Relaxed structures: Co2NiSi6

One point defect at a time was put into Co2NiSi6: Co vacancy; Si-on-Ni antisite. The perfect cell has 36 atoms. Its lattice was held, and the atoms relaxed.

A neutral Co vacancy in Co2NiSi6 (P-3m1), 36-atom cell, relaxed in PBEsol (VASP):
{"group": "P3m1", "cell": {"a": 7.547, "c": 9.191}, "sites": [["Co", "1c", "2/3", "1/3", 0.1743], ["Co", "3d", 0.1648, 0.3297, 0.1627], ["Co", "3d", 0.5001, 0.0003, 0.8314], ["Ni", "1b", "1/3", "2/3", 0.4932], ["Ni", "3d", 0.3276, 0.1638, 0.5045], ["Si", "1a", 0, 0, 0.0741], ["Si", "1a", 0, 0, 0.6044], ["Si", "1b", "1/3", "2/3", 0.2386], ["Si", "1b", "1/3", "2/3", 0.7524], ["Si", "1c", "2/3", "1/3", 0.4196], ["Si", "1c", "2/3", "1/3", 0.9198], ["Si", "3d", 0.0016, 0.5008, 0.5837], ["Si", "3d", 0.1658, 0.3317, 0.4106], ["Si", "3d", 0.1661, 0.3322, 0.9148], ["Si", "3d", 0.3269, 0.1635, 0.7595], ["Si", "3d", 0.3317, 0.1658, 0.2462], ["Si", "3d", 0.5011, 0.0022, 0.0838]]}

A neutral Si-on-Ni antisite in Co2NiSi6 (P-3m1), 36-atom cell, relaxed in PBEsol (VASP):
{"group": "P-3m1", "cell": {"a": 7.547, "c": 9.191}, "sites": [["Co", "2d", "1/3", "2/3", 0.1654], ["Co", "6i", 0.1666, 0.3331, 0.8323], ["Ni", "3f", 0, 0.5, 0.5], ["Si", "1b", 0, 0, 0.5], ["Si", "2c", 0, 0, 0.2332], ["Si", "2d", "1/3", "2/3", 0.4098], ["Si", "2d", "1/3", "2/3", 0.9164], ["Si", "6i", 0.0021, 0.5011, 0.2407], ["Si", "6i", 0.1673, 0.3347, 0.0818], ["Si", "6i", 0.1744, 0.3488, 0.5903]]}
